Relaxed structures: Ge2Ga2Te5

In Ge2Ga2Te5, every Ga atom was replaced by Sc, Y or Au. Each began in the structure of Ge2Ga2Te5, and the atoms and the lattice relaxed within its symmetry.

Ge2Sc2Te5 (P-3m1), relaxed in r2SCAN+rVV10:
{"group": "P-3m1", "cell": {"a": 4.166, "c": 17.064}, "sites": [["Ge", "2d", "1/3", "2/3", 0.9001], ["Sc", "2c", 0, 0, 0.3147], ["Te", "1a", 0, 0, 0], ["Te", "2d", "1/3", "2/3", 0.2028], ["Te", "2d", "1/3", "2/3", 0.5974]]}

Ge2Y2Te5 (P-3m1), relaxed in r2SCAN+rVV10:
{"group": "P-3m1", "cell": {"a": 4.298, "c": 17.391}, "sites": [["Ge", "2d", "1/3", "2/3", 0.9045], ["Te", "1a", 0, 0, 0], ["Te", "2d", "1/3", "2/3", 0.1941], ["Te", "2d", "1/3", "2/3", 0.5954], ["Y", "2c", 0, 0, 0.3119]]}

Ge2Au2Te5 (P-3m1), relaxed in r2SCAN+rVV10:
{"group": "P-3m1", "cell": {"a": 4.163, "c": 15.12}, "sites": [["Au", "2c", 0, 0, 0.3326], ["Ge", "2d", "1/3", "2/3", 0.8865], ["Te", "1a", 0, 0, 0], ["Te", "2d", "1/3", "2/3", 0.2236], ["Te", "2d", "1/3", "2/3", 0.569]]}

Ge2Au2Te5 (P-3m1), held on the lattice of Ge2Ga2Te5, relaxed in r2SCAN+rVV10:
{"group": "P-3m1", "cell": {"a": 4.091, "c": 16.67}, "sites": [["Au", "2c", 0, 0, 0.3343], ["Ge", "2d", "1/3", "2/3", 0.8856], ["Te", "1a", 0, 0, 0], ["Te", "2d", "1/3", "2/3", 0.2234], ["Te", "2d", "1/3", "2/3", 0.5699]]}

Ge2Au2Te5 (P-3m1), held on the lattice of Ge2Ga2Te5, relaxed in rVV10:
{"group": "P-3m1", "cell": {"a": 4.207, "c": 16.757}, "sites": [["Au", "2c", 0, 0, 0.3348], ["Ge", "2d", "1/3", "2/3", 0.8852], ["Te", "1a", 0, 0, 0], ["Te", "2d", "1/3", "2/3", 0.2255], ["Te", "2d", "1/3", "2/3", 0.5686]]}
